Relaxed structures: ScAlPAs

One point defect at a time was put into ScAlPAs: As-on-Al antisite; P interstitial; Al interstitial. The perfect cell has 32 atoms. Its lattice was held, and the atoms relaxed.

A neutral As-on-Al antisite in ScAlPAs (Pmn21), 32-atom cell, relaxed in PBEsol (VASP):
32
Lattice="0 7.7342 5.6208 0 -7.7342 5.6208 8.167 0 5.6208" pbc="T T T"
Al 2.042 -0.555 2.655
P 0.063 0.534 3.292
P 4.02 0.534 3.292
Al 4.087 0.545 5.645
P 6.144 -0.57 6.028
Sc 2.042 -3.185 6.137
As 0.002 2.965 6.118
As 4.081 2.966 6.118
Sc 2.042 4.584 6.141
P 2.042 -0.57 6.186
Al 6.222 -0.563 8.37
As 2.042 -0.514 8.525
P 4.228 0.628 8.799
Sc 4.103 -4.62 8.939
Sc 8.151 -4.567 8.949
As 2.042 -3.02 8.925
As 6.116 -2.95 8.944
Sc 8.148 3.114 8.939
Sc 4.099 3.168 8.949
As 6.135 4.784 8.944
As 2.042 4.793 8.95
Al 8.148 -7.169 11.145
Al 4.103 0.565 11.145
Al 8.163 0.545 11.266
P 2.042 -0.565 11.546
P 6.107 -0.57 11.649
As 8.153 -4.783 11.754
Sc 6.119 -3.136 11.76
As 4.097 2.951 11.754
Sc 6.131 4.598 11.76
Al 6.028 -0.563 13.991
P 8.023 0.628 14.42

A neutral P interstitial in ScAlPAs (Pmn21), 32-atom cell, relaxed in PBEsol (VASP):
33
Lattice="0 7.7342 5.6208 0 -7.7342 5.6208 8.167 0 5.6208" pbc="T T T"
Al 2.277 -0.483 2.71
P 0.225 0.615 3.182
As 1.713 -2.824 3.301
Al 0.294 -7.076 5.538
Al 0.279 0.599 5.528
Al 4.519 0.224 5.57
P 6.684 -0.819 6.044
P 2.304 -0.561 6.036
As 3.637 3.195 6.038
As 3.759 -4.734 6.098
Sc 1.77 -3.079 6.102
Sc 1.591 4.795 6.122
P 5.161 1.753 7.305
Al 2.085 -0.624 8.361
Al 6.413 -0.624 8.389
P 0.164 0.651 8.807
Sc 7.733 3.12 8.806
P 4.3 -7.063 8.921
Sc 3.788 -4.523 8.904
Sc 7.93 -4.538 8.881
As 1.635 -2.981 8.913
As 5.819 -2.939 8.927
P 4.186 0.465 8.86
Sc 3.818 3.285 8.911
As 5.813 4.946 8.924
Al 4.383 0.704 11.233
As 7.848 -4.718 11.64
P 2.347 -0.461 11.586
P 6.376 -0.511 11.591
Sc 5.831 -3.027 11.709
As 7.871 2.913 11.699
Sc 5.907 4.545 11.731
Al 6.296 -0.456 13.938

A neutral Al interstitial in ScAlPAs (Pmn21), 32-atom cell, relaxed in PBEsol (VASP):
33
Lattice="0 7.7342 5.6208 0 -7.7342 5.6208 8.167 0 5.6208" pbc="T T T"
Al 2.036 -0.58 2.725
Al 0.073 -7.276 5.477
Al 4.01 0.458 5.477
P 1.974 -0.586 6
As 0 -4.853 6.101
Sc 1.994 -3.16 6.149
As 4.083 2.881 6.101
Sc 2.09 4.575 6.149
P 6.125 -0.379 6.283
Al 6.125 1.72 7.427
Al 2.047 -0.58 8.346
P 4.06 -7.163 8.788
P 0.023 0.571 8.788
P 4.087 0.581 8.83
P 8.163 0.581 8.83
Sc 4.04 -4.601 8.904
As 2.01 -2.968 8.948
Al 6.125 -0.682 8.852
Sc 0.044 3.133 8.904
As 2.073 4.767 8.948
As 6.125 -3.063 8.968
Sc 4.198 3.198 8.991
Sc 8.053 3.198 8.991
As 6.125 4.977 9.018
Al 4.09 0.635 11.194
Al 8.161 0.635 11.194
P 2.11 -0.586 11.621
P 6.125 -0.544 11.568
Sc 6.125 -3.172 11.8
As 4.118 3.023 11.765
As 8.132 3.023 11.765
Sc 6.125 4.702 11.808
Al 6.125 -0.456 13.928
